Relaxed structures: LaNi2As2

In LaNi2As2, one Ni atom in 12 (4-fold site) was replaced by Cr, Co or Zn. All runs used one cell of 30 atoms, in which the atoms and the lattice relaxed.

LaNi2As2 (Cmme), relaxed in PBEsol (VASP):
{"group": "Cmme", "cell": {"a": 5.949, "b": 5.959, "c": 9.357}, "sites": [["As", "4a", 0.25, 0, 0], ["As", "4g", 0, 0.25, 0.3725], ["La", "4g", 0, 0.25, 0.7467], ["Ni", "4b", 0.25, 0, 0.5], ["Ni", "4g", 0, 0.25, 0.1172]]}

Cr substituting for Ni (4-fold site) in LaNi2As2 (Cmme), 1 in 12, spin-polarized, relaxed in PBEsol (VASP):
{"group": "C222", "cell": {"a": 5.943, "b": 17.888, "c": 9.433}, "sites": [["As", "2a", 0, 0, 0], ["As", "2b", 0, 0.5, 0], ["As", "4g", 0, 0.1673, 0], ["As", "4g", 0, 0.3325, 0], ["As", "4k", 0.25, 0.25, 0.6257], ["As", "8l", 0.245, 0.4164, 0.3681], ["Cr", "2d", 0, 0, 0.5], ["La", "4k", 0.25, 0.25, 0.2545], ["La", "8l", 0.2498, 0.4154, 0.7515], ["Ni", "2c", 0, 0.5, 0.5], ["Ni", "4h", 0, 0.1608, 0.5], ["Ni", "4h", 0, 0.3331, 0.5], ["Ni", "4k", 0.25, 0.25, 0.8817], ["Ni", "8l", 0.2491, 0.4161, 0.1152]]}

Co substituting for Ni (4-fold site) in LaNi2As2 (Cmme), 1 in 12, spin-polarized, relaxed in PBEsol (VASP):
{"group": "C222", "cell": {"a": 5.929, "b": 17.861, "c": 9.386}, "sites": [["As", "2a", 0, 0, 0], ["As", "2b", 0, 0.5, 0], ["As", "4g", 0, 0.1669, 0], ["As", "4g", 0, 0.3331, 0], ["As", "4k", 0.25, 0.25, 0.6262], ["As", "8l", 0.2487, 0.0822, 0.3715], ["Co", "2d", 0, 0, 0.5], ["La", "4k", 0.25, 0.25, 0.2543], ["La", "8l", 0.2499, 0.0837, 0.7475], ["Ni", "2c", 0, 0.5, 0.5], ["Ni", "4h", 0, 0.1637, 0.5], ["Ni", "4h", 0, 0.3349, 0.5], ["Ni", "4k", 0.25, 0.25, 0.8819], ["Ni", "8l", 0.2499, 0.4165, 0.1172]]}

Zn substituting for Ni (4-fold site) in LaNi2As2 (Cmme), 1 in 12, relaxed in PBEsol (VASP):
{"group": "C222", "cell": {"a": 5.97, "b": 17.934, "c": 9.397}, "sites": [["As", "2a", 0, 0, 0], ["As", "2b", 0, 0.5, 0], ["As", "4g", 0, 0.1669, 0], ["As", "4g", 0, 0.3331, 0], ["As", "4k", 0.25, 0.25, 0.6283], ["As", "8l", 0.2417, 0.4134, 0.368], ["La", "4k", 0.25, 0.25, 0.252], ["La", "8l", 0.249, 0.416, 0.7507], ["Ni", "2c", 0, 0.5, 0.5], ["Ni", "4h", 0, 0.1679, 0.5], ["Ni", "4h", 0, 0.331, 0.5], ["Ni", "4k", 0.25, 0.25, 0.8832], ["Ni", "8l", 0.2497, 0.0833, 0.1152], ["Zn", "2d", 0, 0, 0.5]]}
